Relaxed structures: HSbS2

In HSbS2, every S atom was replaced by O, Se or Te. Each began in the structure of HSbS2, and the atoms and the lattice relaxed within its symmetry.

HSbS2 (C2/m), relaxed in rev-vdW-DF2 (VASP):
{"group": "C2/m", "cell": {"a": 14.573, "b": 3.913, "c": 5.903, "beta": 96.71}, "sites": [["H", "4i", 0.0833, 0.5, 0.9868], ["S", "4i", 0.0736, 0.5, 0.7541], ["S", "4i", 0.1644, 0, 0.3304], ["Sb", "4i", 0.2049, 0, 0.7455]]}

HSbS2 (C2/m), relaxed in LDA (Quantum ESPRESSO):
{"group": "C2/m", "cell": {"a": 14.142, "b": 3.843, "c": 5.729, "beta": 97.55}, "sites": [["H", "4i", 0.0831, 0.5, 0.9983], ["S", "4i", 0.0716, 0.5, 0.756], ["S", "4i", 0.163, 0, 0.3254], ["Sb", "4i", 0.2046, 0, 0.7505]]}

HSbS2 (C2/m), relaxed in SCAN+rVV10 (VASP):
{"group": "C2/m", "cell": {"a": 14.707, "b": 3.903, "c": 5.903, "beta": 95.58}, "sites": [["H", "4i", 0.0855, 0.5, 0.9911], ["S", "4i", 0.0766, 0.5, 0.7616], ["S", "4i", 0.1664, 0, 0.3365], ["Sb", "4i", 0.2051, 0, 0.7458]]}

HSbS2 (C2/m), relaxed in HSE06+D3 (VASP):
{"group": "C2/m", "cell": {"a": 15.057, "b": 3.884, "c": 5.925, "beta": 94.29}, "sites": [["H", "4i", 0.085, 0.5, 0.9838], ["S", "4i", 0.0798, 0.5, 0.7562], ["S", "4i", 0.1715, 0, 0.3395], ["Sb", "4i", 0.2042, 0, 0.7439]]}

HSbSe2 (C2/m), relaxed in rev-vdW-DF2 (VASP):
{"group": "C2/m", "cell": {"a": 15.123, "b": 4.072, "c": 6.15, "beta": 98.49}, "sites": [["H", "4i", 0.0871, 0.5, 0.9998], ["Sb", "4i", 0.2085, 0, 0.7466], ["Se", "4i", 0.0737, 0.5, 0.753], ["Se", "4i", 0.1584, 0, 0.3244]]}

HSbSe2 (C2/m), relaxed in LDA (Quantum ESPRESSO):
{"group": "C2/m", "cell": {"a": 14.609, "b": 3.99, "c": 5.961, "beta": 99.59}, "sites": [["H", "4i", 0.0871, 0.5, 0.0103], ["Sb", "4i", 0.2086, 0, 0.7516], ["Se", "4i", 0.0715, 0.5, 0.7542], ["Se", "4i", 0.1561, 0, 0.319]]}

HSbSe2 (C2/m), relaxed in HSE06+D3 (VASP):
{"group": "C2/m", "cell": {"a": 15.631, "b": 4.038, "c": 6.163, "beta": 95.99}, "sites": [["H", "4i", 0.0884, 0.5, 0.9947], ["Sb", "4i", 0.2061, 0, 0.7434], ["Se", "4i", 0.0789, 0.5, 0.754], ["Se", "4i", 0.1669, 0, 0.3318]]}

HSbTe2 (C2/m), relaxed in rev-vdW-DF2 (VASP):
{"group": "C2/m", "cell": {"a": 15.982, "b": 4.355, "c": 6.583, "beta": 100.62}, "sites": [["H", "4i", 0.0928, 0.5, 0.0187], ["Sb", "4i", 0.2141, 0, 0.7473], ["Te", "4i", 0.0755, 0.5, 0.7556], ["Te", "4i", 0.1516, 0, 0.3198]]}

HSbTe2 (C2/m), relaxed in LDA (Quantum ESPRESSO):
{"group": "C2/m", "cell": {"a": 15.38, "b": 4.256, "c": 6.384, "beta": 101.97}, "sites": [["H", "4i", 0.0922, 0.5, 0.0282], ["Sb", "4i", 0.2137, 0, 0.7512], ["Te", "4i", 0.0717, 0.5, 0.7532], ["Te", "4i", 0.1483, 0, 0.3102]]}

HSbTe2 (C2/m), relaxed in SCAN+rVV10 (VASP):
{"group": "C2/m", "cell": {"a": 16.151, "b": 4.339, "c": 6.579, "beta": 99.51}, "sites": [["H", "4i", 0.0942, 0.5, 0.0173], ["Sb", "4i", 0.2119, 0, 0.7455], ["Te", "4i", 0.0765, 0.5, 0.7582], ["Te", "4i", 0.1556, 0, 0.3224]]}

HSbTe2 (C2/m), relaxed in HSE06+D3 (VASP):
{"group": "C2/m", "cell": {"a": 16.36, "b": 4.321, "c": 6.635, "beta": 98.88}, "sites": [["H", "4i", 0.0957, 0.5, 0.0106], ["Sb", "4i", 0.2113, 0, 0.742], ["Te", "4i", 0.0799, 0.5, 0.7554], ["Te", "4i", 0.159, 0, 0.3268]]}
